Relaxed structures: AlNO4

The crystal structure of AlNO4 was changed from P3121 to P21, I-4 or P3221. The composition was held, and the atoms and the lattice relaxed within each structure's symmetry.

AlNO4 (P3121), relaxed in PBEsol (VASP):
{"group": "P3_121", "cell": {"a": 4.412, "c": 10.483}, "sites": [["Al", "3a", 0, 0.4643, "2/3"], ["N", "3b", 0, 0.4628, "1/6"], ["O", "6c", 0.0538, 0.6661, 0.272], ["O", "6c", 0.1373, 0.7168, 0.8101]]}

AlNO4 (I-4), relaxed in PBEsol (VASP):
{"group": "I-4", "cell": {"a": 4.531, "c": 6.375}, "sites": [["Al", "2a", 0, 0, 0], ["N", "2c", 0, 0.5, 0.25], ["O", "8g", 0.1629, 0.3079, 0.1306]]}

AlNO4 (P3221), relaxed in PBEsol (VASP):
{"group": "P3_221", "cell": {"a": 4.413, "c": 10.483}, "sites": [["Al", "3a", 0, 0.4642, "1/3"], ["N", "3b", 0, 0.4629, "5/6"], ["O", "6c", 0.0538, 0.6662, 0.728], ["O", "6c", 0.1374, 0.7169, 0.1899]]}
